Relaxed structures: WRuNi2

In WRuNi2, every Ni atom was replaced by Co, Cu, Ag or Ir. Each began in the structure of WRuNi2, and the atoms and the lattice relaxed within its symmetry.

WRuNi2 (I-4m2), relaxed in HSE12s:
{"group": "I-4m2", "cell": {"a": 3.676, "c": 7.286}, "sites": [["Ni", "2b", 0, 0, 0.5], ["Ni", "2d", 0, 0.5, 0.75], ["Ru", "2c", 0, 0.5, 0.25], ["W", "2a", 0, 0, 0]]}

WRuCo2 (I-4m2), spin-polarized, relaxed in PBEsol:
{"group": "I-4m2", "cell": {"a": 3.667, "c": 7.322}, "sites": [["Co", "2b", 0, 0, 0.5], ["Co", "2d", 0, 0.5, 0.75], ["Ru", "2c", 0, 0.5, 0.25], ["W", "2a", 0, 0, 0]]}

WRuCo2 (I-4m2), spin-polarized, relaxed in HSE06 (doubtful):
{"group": "I-4m2", "cell": {"a": 3.706, "c": 7.594}, "sites": [["Co", "2b", 0, 0, 0.5], ["Co", "2d", 0, 0.5, 0.75], ["Ru", "2c", 0, 0.5, 0.25], ["W", "2a", 0, 0, 0]]}

WRuCo2 (I-4m2), spin-polarized, relaxed in HSE12s (doubtful):
{"group": "I-4m2", "cell": {"a": 3.788, "c": 7.518}, "sites": [["Co", "2b", 0, 0, 0.5], ["Co", "2d", 0, 0.5, 0.75], ["Ru", "2c", 0, 0.5, 0.25], ["W", "2a", 0, 0, 0]]}

WRuCu2 (I-4m2), relaxed in PBEsol:
{"group": "I-4m2", "cell": {"a": 3.715, "c": 7.484}, "sites": [["Cu", "2b", 0, 0, 0.5], ["Cu", "2d", 0, 0.5, 0.75], ["Ru", "2c", 0, 0.5, 0.25], ["W", "2a", 0, 0, 0]]}

WRuCu2 (I-4m2), relaxed in HSE06:
{"group": "I-4m2", "cell": {"a": 3.751, "c": 7.425}, "sites": [["Cu", "2b", 0, 0, 0.5], ["Cu", "2d", 0, 0.5, 0.75], ["Ru", "2c", 0, 0.5, 0.25], ["W", "2a", 0, 0, 0]]}

WRuCu2 (I-4m2), relaxed in HSE12s:
{"group": "I-4m2", "cell": {"a": 3.756, "c": 7.376}, "sites": [["Cu", "2b", 0, 0, 0.5], ["Cu", "2d", 0, 0.5, 0.75], ["Ru", "2c", 0, 0.5, 0.25], ["W", "2a", 0, 0, 0]]}

WRuAg2 (I-4m2), unstable to distortion according to a learned potential, relaxed in PBEsol:
{"group": "I-4m2", "cell": {"a": 3.966, "c": 7.722}, "sites": [["Ag", "2b", 0, 0, 0.5], ["Ag", "2d", 0, 0.5, 0.75], ["Ru", "2c", 0, 0.5, 0.25], ["W", "2a", 0, 0, 0]]}

WRuAg2 (I-4m2), unstable to distortion according to a learned potential, relaxed in HSE06:
{"group": "I-4m2", "cell": {"a": 3.999, "c": 7.687}, "sites": [["Ag", "2b", 0, 0, 0.5], ["Ag", "2d", 0, 0.5, 0.75], ["Ru", "2c", 0, 0.5, 0.25], ["W", "2a", 0, 0, 0]]}

WRuAg2 (I-4m2), unstable to distortion according to a learned potential, relaxed in HSE12s:
{"group": "I-4m2", "cell": {"a": 4.003, "c": 7.642}, "sites": [["Ag", "2b", 0, 0, 0.5], ["Ag", "2d", 0, 0.5, 0.75], ["Ru", "2c", 0, 0.5, 0.25], ["W", "2a", 0, 0, 0]]}

WRuIr2 (I-4m2), relaxed in PBEsol:
{"group": "I-4m2", "cell": {"a": 3.86, "c": 7.627}, "sites": [["Ir", "2b", 0, 0, 0.5], ["Ir", "2d", 0, 0.5, 0.75], ["Ru", "2c", 0, 0.5, 0.25], ["W", "2a", 0, 0, 0]]}

WRuIr2 (I-4m2), relaxed in HSE06:
{"group": "I-4m2", "cell": {"a": 3.861, "c": 7.606}, "sites": [["Ir", "2b", 0, 0, 0.5], ["Ir", "2d", 0, 0.5, 0.75], ["Ru", "2c", 0, 0.5, 0.25], ["W", "2a", 0, 0, 0]]}

WRuIr2 (I-4m2), relaxed in HSE12s:
{"group": "I-4m2", "cell": {"a": 3.852, "c": 7.581}, "sites": [["Ir", "2b", 0, 0, 0.5], ["Ir", "2d", 0, 0.5, 0.75], ["Ru", "2c", 0, 0.5, 0.25], ["W", "2a", 0, 0, 0]]}

WRuIr2 (I-4m2), held on the lattice of WRuNi2, relaxed in r2SCAN:
{"group": "I-4m2", "cell": {"a": 3.699, "c": 7.34}, "sites": [["Ir", "2b", 0, 0, 0.5], ["Ir", "2d", 0, 0.5, 0.75], ["Ru", "2c", 0, 0.5, 0.25], ["W", "2a", 0, 0, 0]]}

WRuIr2 (I-4m2), held on the lattice of WRuNi2, relaxed in PBEsol:
{"group": "I-4m2", "cell": {"a": 3.681, "c": 7.336}, "sites": [["Ir", "2b", 0, 0, 0.5], ["Ir", "2d", 0, 0.5, 0.75], ["Ru", "2c", 0, 0.5, 0.25], ["W", "2a", 0, 0, 0]]}

WRuIr2 (I-4m2), held on the lattice of WRuNi2, relaxed in HSE06:
{"group": "I-4m2", "cell": {"a": 3.688, "c": 7.311}, "sites": [["Ir", "2b", 0, 0, 0.5], ["Ir", "2d", 0, 0.5, 0.75], ["Ru", "2c", 0, 0.5, 0.25], ["W", "2a", 0, 0, 0]]}

WRuIr2 (I-4m2), held on the lattice of WRuNi2, relaxed in HSE12s:
{"group": "I-4m2", "cell": {"a": 3.676, "c": 7.286}, "sites": [["Ir", "2b", 0, 0, 0.5], ["Ir", "2d", 0, 0.5, 0.75], ["Ru", "2c", 0, 0.5, 0.25], ["W", "2a", 0, 0, 0]]}
